Relaxed structures: PtAl2

Films of PtAl2 with (111) faces were cut to different thicknesses. Each has the bulk's composition, and bare surfaces. The in-plane lattice was held at the bulk's, and all atoms relaxed.

The (111) surface of PtAl2 (Fm-3m), 17.0 Å film, relaxed in PBEsol (VASP):
15
Lattice="4.1691 0 0 -2.0846 3.6106 0 0 0 28.3183" pbc="T T F"
Al 0 0 6.76
Pt 0 2.407 7.384
Al 2.085 1.204 8.202
Al 0 2.407 9.903
Pt 2.085 1.204 10.738
Al 0 0 11.611
Al 2.085 1.204 13.298
Pt 0 0 14.159
Al 0 2.407 15.021
Al 0 0 16.707
Pt 0 2.407 17.58
Al 2.085 1.204 18.415
Al 0 2.407 20.117
Pt 2.085 1.204 20.935
Al 0 0 21.559
